Gd2Ni8AlGe (Immm)

This crystal was built from GdNi4Si (Cmmm) by replacing 50% of the Si by Ge in an ordered pattern, then replacing Si by Al.

How was it computed?
Structure relaxed by PBEsol in a DFT program. Also run on that structure: the hybrid HSE06. Relaxed separately: the machine-learned potential PET-OMat-S.

Computing times, on virtual CPUs of a shared AMD EPYC server
Method | k-points | One run
PBEsol | 7×7×7 | 98 s on 2 CPUs
r2SCAN | 7×7×7 | 95 s on 2 CPUs
HSE06 | 7×7×7 | 2.1 min on 16 CPUs
PET-OMat-S | n/a | under 1 s on 1 CPU
One run is the wall time to compute the 12-atom cell from scratch, at fixed geometry with those k-points, plus any analysis of its bands, orbitals and charges, which differs between methods.

PBEsol: Without U the 4f levels lie too near the Fermi level. HSE06: An open 4f shell can settle in one of several states, which need not be the lowest. HSE06 tends to make a metal's bands too wide and its moments too large, so a GGA is often nearer to measurement. The density of states is a broadened average over interpolated bands, and can be 20% or more from the value at the Fermi level itself. Bulk Gd2Ni8AlGe was computed with parallel spins. At its relaxed geometry under PBEsol, the lower of two antiparallel starts ends within 15 meV per magnetic atom, so the true order is left open.

Where are the atoms?
data_Gd2Ni8AlGe
_symmetry_space_group_name_H-M 'Immm'
_symmetry_Int_Tables_number 71
_cell_length_a 4.977
_cell_length_b 7.934
_cell_length_c 8.312
_cell_angle_alpha 90
_cell_angle_beta 90
_cell_angle_gamma 90
loop_
_atom_site_label
_atom_site_fract_x
_atom_site_fract_y
_atom_site_fract_z
Ge1 0 0 0.5
Al1 0.5 0 0
Ni1 0.2519 0 0.2516
Ni2 0 0.2502 0.332
Gd1 0 0.2517 0

What does the calculation predict?
Property | PBEsol | HSE06 | PET-OMat-S
Formation energy (eV/atom) | −0.521 | n/a | −0.481
Spin moment per atom (μB) | 1.18 | 1.09 | n/a
Volume per atom (Å³) | 13.68 | n/a | 14.22
Bulk modulus (GPa) | n/a | n/a | 134
Density of states within 0.4 eV of E_F (states/eV per atom) | 0.65 | 0.39 | n/a

It has no band gap in PBEsol, and the states at the Fermi level are mainly Ni d. It has none in HSE06 either.

What is known of its stability?
At 0 K, PET-OMat-S finds no imaginary vibration in a supercell of 24 atoms.